Relaxed structures: Sc2CS

Films of Sc2CS with (11-20) faces were cut to different thicknesses. Each has the bulk's composition, and bare surfaces. Indices refer to the conventional cell of the ordered crystal (P3m1). The in-plane lattice was held at the bulk's, and all atoms relaxed.

Sc2CS (P3m1), relaxed in PBEsol (GPAW):
{"group": "P3m1", "cell": {"a": 3.762, "c": 6.323}, "sites": [["C", "1a", 0, 0, 0.372], ["S", "1b", "1/3", "2/3", 0.87], ["Sc", "1a", 0, 0, 0.0495], ["Sc", "1b", "1/3", "2/3", 0.4586]]}

The (11-20) surface of Sc2CS (P3m1), 5.6 Å film, relaxed in PBEsol (GPAW):
12
Lattice="6.3229 0 0 0 6.5152 0 0 0 16.7653" pbc="T T F"
S 0.741 3.188 6.23
Sc 6.036 5.439 6.413
Sc 3.305 3.372 6.74
C 4.096 5.267 6.718
S 0.775 0.044 8.383
C 3.993 2.19 8.383
Sc 6.068 2.363 8.383
Sc 3.487 6.477 8.383
Sc 3.305 3.372 10.025
C 4.096 5.267 10.048
Sc 6.036 5.439 10.353
S 0.741 3.188 10.535
